Tetragonal TaIr2Al5 from first principles

This crystal was derived from TaNi2Al5 (I4/mmm) by replacing Ni by Co, then replacing Co by Ir.

Method
Our DFT code relaxed the cell in r2SCAN, with our DFT code's soft PAW datasets, plane waves to 500 eV, Gaussian smearing of 0.1 eV. A copy was also relaxed with the hybrid HSE06 (our DFT code) and PBEsol (our DFT code).

Computing times, on virtual CPUs of a shared Intel Xeon server
Method | k-points | One run
r2SCAN (our DFT code) | 9×9×9 | 84 s on 1 CPU
PBEsol (our DFT code) | 9×9×9 | 61 s on 1 CPU
TPSS (VASP) | 9×9×9 | not given
MS-PBEl (VASP) | 9×9×9 | not given
HSE06 (our DFT code) | 7×7×7 | 1.7 min on 4 CPUs
RPA@r2SCAN (VASP) | n/a | not given
One run is the wall time to compute the 8-atom cell from scratch, at fixed geometry with those k-points, plus any analysis of its bands, orbitals and charges, which differs between methods. The RPA's time for a cell covers about twenty starts of its program, on the primitive cell and several k-meshes, which count as one run.

HSE06 tends to make a metal's bands too wide and its moments too large, so a GGA is often nearer to measurement. The density of states is a broadened average over interpolated bands, and can be 20% or more from the value at the Fermi level itself.

Structure
The crystal is tetragonal (I4/mmm). Its primitive cell in extended XYZ format, in Å:
8
Lattice="0 -4.0313 0 -4.0313 0 0 2.0157 -2.0157 -7.2953" pbc="T T T"
Al -2.016 -2.016 0
Al -2.016 -4.031 -5.243
Al 0 -2.016 -2.052
Al 0 -2.016 -5.243
Al -2.016 -4.031 -2.052
Ir -2.016 -2.016 -3.739
Ir 0 -4.031 -3.557
Ta 0 0 0

Stability
At 0 K, PBEsol finds no imaginary vibration at the zone centre. The RPA's numerical error is about 5 meV per atom in a crystal with a clear gap and 15 in one without, or at times three times that, so it doesn't resolve smaller differences. In RPA@r2SCAN (VASP), at the r2SCAN geometry, this crystal's formation energy from the elements is −0.623 eV/atom.

Properties
Formation energy (eV/atom): r2SCAN gives −0.662, HSE06 gives −0.739, PBEsol gives −0.582
Volume per atom (Å³): r2SCAN gives 14.82, HSE06 gives 14.80, PBEsol gives 14.76
Bulk modulus (GPa): r2SCAN gives 175, HSE06 gives 175, PBEsol gives 171
Density of states at E_F (states/eV per atom): r2SCAN gives 0.13, HSE06 gives 0.09, PBEsol gives 0.15
Shear modulus (GPa): r2SCAN gives 111, HSE06 gives 112, PBEsol gives 105
Debye temperature from elasticity (K): r2SCAN gives 451, HSE06 gives 454, PBEsol gives 439

It has no band gap in r2SCAN, and the states at the Fermi level are mainly Ta d, Al p and Ir d. It has none in HSE06 either.